Relaxed structures: Cs2AgInBr6

In Cs2AgInBr6, every Ag atom was replaced by Cu or Au. Each began in the structure of Cs2AgInBr6, and the atoms and the lattice relaxed within its symmetry.

Cs2AuInBr6 (Fm-3m), unstable to distortion according to a learned potential, relaxed in PBE (GPAW) (doubtful):
{"group": "Fm-3m", "cell": {"a": 11.189}, "sites": [["Au", "4b", 0, 0, 0.5], ["Br", "24e", 0, 0, 0.2481], ["Cs", "8c", 0.25, 0.25, 0.25], ["In", "4a", 0, 0, 0]]}

Cs2AuInBr6 (Fm-3m), held on the lattice of Cs2AgInBr6, relaxed in PBE (GPAW) (doubtful):
{"group": "Fm-3m", "cell": {"a": 11.211}, "sites": [["Au", "4b", 0, 0, 0.5], ["Br", "24e", 0, 0, 0.2469], ["Cs", "8c", 0.25, 0.25, 0.25], ["In", "4a", 0, 0, 0]]}
